Computed properties of CdSn3S3Te (R3m)

This crystal was built from CdZn3S3Te (R3m; itself made from CdZn3S4 by substitution) by replacing Zn by Sn.

We optimised the atoms and lattice with plane-wave PBEsol in VASP, keeping the symmetry. We then ran the hybrid HSE06 (VASP) on the result. For comparison we relaxed it with the machine-learned potential PET-OMat-S.

Computing times, on virtual CPUs of a shared Intel Xeon server
Method | k-points | One run
PBEsol (VASP) | 7×7×7 | not given
r2SCAN (GPAW) | 7×7×7 | 5 min on 8 CPUs
HSE06 (VASP) | 4×4×4 | not given
HSEsol (VASP) | 4×4×4 | not given
PET-OMat-S | n/a | under 1 s on 1 CPU
One run is the wall time to compute the 8-atom cell from scratch, at fixed geometry with those k-points, plus any analysis of its bands, orbitals and charges, which differs between methods.

An atom moved by 0.9 Å as the cell relaxed, so its bonds may not be those that it was built with. The cell's proportions changed by 47% as it relaxed. A machine-learned potential finds that this structure, once disturbed, distorts and gains at least 35 meV per atom. Spin-orbit coupling is left out of the properties listed below, though the crystal holds Te. The formation energy's elemental references include the S8 molecule.

Property | Method and value
Band gap (eV) | PBEsol gives 0.64, HSE06 gives 1.23
Formation energy (eV/atom) | PBEsol gives −0.315, PET-OMat-S gives −0.353
Volume per atom (Å³) | PBEsol gives 30.29, PET-OMat-S gives 33.24

In PBEsol the gap is indirect; the valence edge is mainly S p and Te p.

At 0 K, PET-OMat-S finds almost no stiffness against one strain.

The crystal is trigonal (R3m). Its primitive cell in POSCAR format:
CdSn3S3Te
1.0
3.8916 2.2468 4.6187
-3.8916 2.2468 4.6187
0 -4.4937 4.6187
S Sn Cd Te
3 3 1 1
Direct
0.2498 0.2498 0.7199
0.7199 0.2498 0.2498
0.2498 0.7199 0.2498
0.9609 0.4981 0.4981
0.4981 0.4981 0.9609
0.4981 0.9609 0.4981
0.0157 0.0157 0.0157
0.8077 0.8077 0.8077

Cd has 3 S at 2.51 and 1 Te at 2.88 Å; Sn has 2 S at 2.58 and 1 Te at 2.99 Å.